Relaxed structures: Sc2Ge2Te5

One point defect at a time was put into Sc2Ge2Te5: Sc vacancy; Ge-on-Sc antisite. The perfect cell has 36 atoms. Its lattice was held, and the atoms relaxed.

Sc2Ge2Te5 (P-3m1), relaxed in rev-vdW-DF2 (VASP):
{"group": "P-3m1", "cell": {"a": 4.169, "c": 17.057}, "sites": [["Ge", "2d", "1/3", "2/3", 0.1014], ["Sc", "2c", 0, 0, 0.3168], ["Te", "1a", 0, 0, 0], ["Te", "2d", "1/3", "2/3", 0.4054], ["Te", "2d", "1/3", "2/3", 0.7947]]}

A neutral Sc vacancy in Sc2Ge2Te5 (P-3m1), 36-atom cell, spin-polarized, relaxed in rev-vdW-DF2 (VASP):
{"group": "P3m1", "cell": {"a": 8.339, "c": 17.057}, "sites": [["Ge", "1b", "1/3", "2/3", 0.0923], ["Ge", "1c", "2/3", "1/3", 0.8746], ["Ge", "3d", 0.1681, 0.3362, 0.9024], ["Ge", "3d", 0.3317, 0.1658, 0.1039], ["Sc", "1a", 0, 0, 0.3154], ["Sc", "3d", 0.5009, 0.0018, 0.3171], ["Sc", "3d", 0.5036, 0.0072, 0.6899], ["Te", "1a", 0, 0, 0.0023], ["Te", "1b", "1/3", "2/3", 0.4045], ["Te", "1b", "1/3", "2/3", 0.7976], ["Te", "1c", "2/3", "1/3", 0.2073], ["Te", "1c", "2/3", "1/3", 0.5952], ["Te", "3d", 0.1675, 0.3349, 0.2071], ["Te", "3d", 0.19, 0.38, 0.5909], ["Te", "3d", 0.3249, 0.1624, 0.7912], ["Te", "3d", 0.3324, 0.1662, 0.4063], ["Te", "3d", 0.5021, 0.0042, 0.0005]]}

A neutral Ge-on-Sc antisite in Sc2Ge2Te5 (P-3m1), 36-atom cell, relaxed in rev-vdW-DF2 (VASP):
{"group": "P3m1", "cell": {"a": 8.339, "c": 17.057}, "sites": [["Ge", "1a", 0, 0, 0.6642], ["Ge", "1b", "1/3", "2/3", 0.095], ["Ge", "1c", "2/3", "1/3", 0.8827], ["Ge", "3d", 0.1662, 0.3324, 0.9], ["Ge", "3d", 0.3352, 0.1676, 0.1032], ["Sc", "1a", 0, 0, 0.3162], ["Sc", "3d", 0.0015, 0.5008, 0.318], ["Sc", "3d", 0.502, 0.004, 0.6864], ["Te", "1a", 0, 0, 0.0017], ["Te", "1b", "1/3", "2/3", 0.4084], ["Te", "1b", "1/3", "2/3", 0.7957], ["Te", "1c", "2/3", "1/3", 0.2077], ["Te", "1c", "2/3", "1/3", 0.5955], ["Te", "3d", 0.1673, 0.3347, 0.2079], ["Te", "3d", 0.1718, 0.3435, 0.5934], ["Te", "3d", 0.3316, 0.1658, 0.7943], ["Te", "3d", 0.3334, 0.1667, 0.4062], ["Te", "3d", 0.5015, 0.0031, 0.0015]]}
